Crystal record: Au8In3Sn (R3m)

This crystal was derived from Cu8In3Sn (R3m) by replacing Cu by Au.

Structure relaxed by r2SCAN in our DFT code. Relaxed separately: the hybrid HSE06 (our DFT code), PBEsol (our DFT code) and the machine-learned potential PET-MAD-S 1.6.

Computing times, on virtual CPUs of a shared AMD EPYC server
Method | k-points | One run
r2SCAN (our DFT code) | 7×7×7 | 2.9 min on 1 CPU
r2SCAN (GPAW) | 7×7×7 | not given
PBEsol (our DFT code) | 7×7×7 | 1.8 min on 1 CPU
r2SCAN+SOC (our DFT code) | 7×7×7 | 1.8 min on 4 CPUs
HSE03 (our DFT code) | 7×7×7 | 82 s on 16 CPUs
HSE06 (our DFT code) | 7×7×7 | 74 s on 16 CPUs
PET-MAD-S 1.6 | n/a | under 1 s on 1 CPU
One run is the wall time to compute the 12-atom cell from scratch, at fixed geometry with those k-points, plus any analysis of its bands, orbitals and charges, which differs between methods.

A machine-learned potential finds that this structure, once disturbed, distorts and gains at least 60 meV per atom. HSE06 tends to make a metal's bands too wide and its moments too large, so a GGA is often nearer to measurement. The density of states is a broadened average over interpolated bands, and can be 20% or more from the value at the Fermi level itself.

The crystal is trigonal (R3m). Its primitive cell in extended XYZ format, in Å:
12
Lattice="2.7993 4.8486 0 -2.7993 4.8486 0 0 -3.2324 9.1362" pbc="T T T"
Au 0 6.465 9.136
Au 0 3.232 4.57
Au 1.418 2.414 6.784
Au -1.418 2.414 6.784
Au 0 4.87 6.784
Au -1.418 4.051 2.357
Au 1.418 4.051 2.357
Au 0 1.595 2.357
In 0 6.465 3.627
In 0 0 8.941
In 0 0 5.499
Sn 0 6.465 0.208

Property | Method and value
Formation energy (eV/atom) | r2SCAN gives −0.029, HSE06 gives −0.054, PBEsol gives −0.054, PET-MAD-S 1.6 gives −0.029
Volume per atom (Å³) | r2SCAN gives 20.67, HSE06 gives 20.50, PBEsol gives 19.87, PET-MAD-S 1.6 gives 20.57
Density of states within 0.4 eV of E_F (states/eV per atom) | r2SCAN gives 0.37, HSE06 gives 0.32, PBEsol gives 0.42
Highest phonon at Γ (cm⁻¹) | PBEsol gives 212, PET-MAD-S 1.6 gives 198

It has no band gap in r2SCAN. It has none in HSE03 or HSE06 either.

At 0 K, PBEsol finds it unstable, with imaginary vibration at the zone centre (down to 56i cm⁻¹).